Relaxed structures: Fe2Ni9Cu

One point defect at a time was put into Fe2Ni9Cu: Cu-on-Fe antisite; H interstitial. The perfect cell has 48 atoms. Its lattice was held, and the atoms relaxed.

A neutral Cu-on-Fe antisite in Fe2Ni9Cu (P4/mmm), 48-atom cell, spin-polarized, relaxed in PBEsol:
{"group": "I4mm", "cell": {"a": 6.975, "c": 20.888}, "sites": [["Cu", "2a", 0, 0, 0], ["Cu", "2a", 0, 0, 0.1669], ["Cu", "2a", 0, 0, 0.4999], ["Cu", "4b", 0, 0.5, 0.0002], ["Fe", "2a", 0, 0, 0.3342], ["Fe", "2a", 0, 0, 0.6654], ["Fe", "2a", 0, 0, 0.8346], ["Fe", "4b", 0, 0.5, 0.1654], ["Fe", "4b", 0, 0.5, 0.3339], ["Ni", "8c", 0.2486, 0.2486, 0.6672], ["Ni", "8c", 0.2498, 0.2498, 0.833], ["Ni", "8c", 0.2499, 0.2499, 0.4999], ["Ni", "8d", 0, 0.2496, 0.7501], ["Ni", "8d", 0, 0.2499, 0.4155], ["Ni", "8d", 0, 0.25, 0.5842], ["Ni", "8d", 0, 0.2502, 0.9157], ["Ni", "8d", 0, 0.2505, 0.0841], ["Ni", "8d", 0, 0.2518, 0.2505]]}

A neutral H interstitial in Fe2Ni9Cu (P4/mmm), 48-atom cell, spin-polarized, relaxed in PBEsol:
{"group": "I4mm", "cell": {"a": 6.975, "c": 20.888}, "sites": [["Cu", "8c", 0.2492, 0.2492, 0.2503], ["Fe", "8c", 0.2486, 0.2486, 0.0838], ["Fe", "8c", 0.2499, 0.2499, 0.4155], ["H", "2a", 0, 0, 0.669], ["Ni", "2a", 0, 0, 0.0824], ["Ni", "2a", 0, 0, 0.25], ["Ni", "2a", 0, 0, 0.4172], ["Ni", "2a", 0, 0, 0.5817], ["Ni", "2a", 0, 0, 0.7522], ["Ni", "2a", 0, 0, 0.917], ["Ni", "4b", 0, 0.5, 0.0824], ["Ni", "4b", 0, 0.5, 0.2504], ["Ni", "4b", 0, 0.5, 0.4172], ["Ni", "8d", 0, 0.2491, 0.1654], ["Ni", "8d", 0, 0.2498, 0.3346], ["Ni", "8d", 0, 0.2499, 0.9996], ["Ni", "8d", 0, 0.2502, 0.4998], ["Ni", "8d", 0, 0.2506, 0.8347], ["Ni", "8d", 0, 0.2548, 0.6656]]}
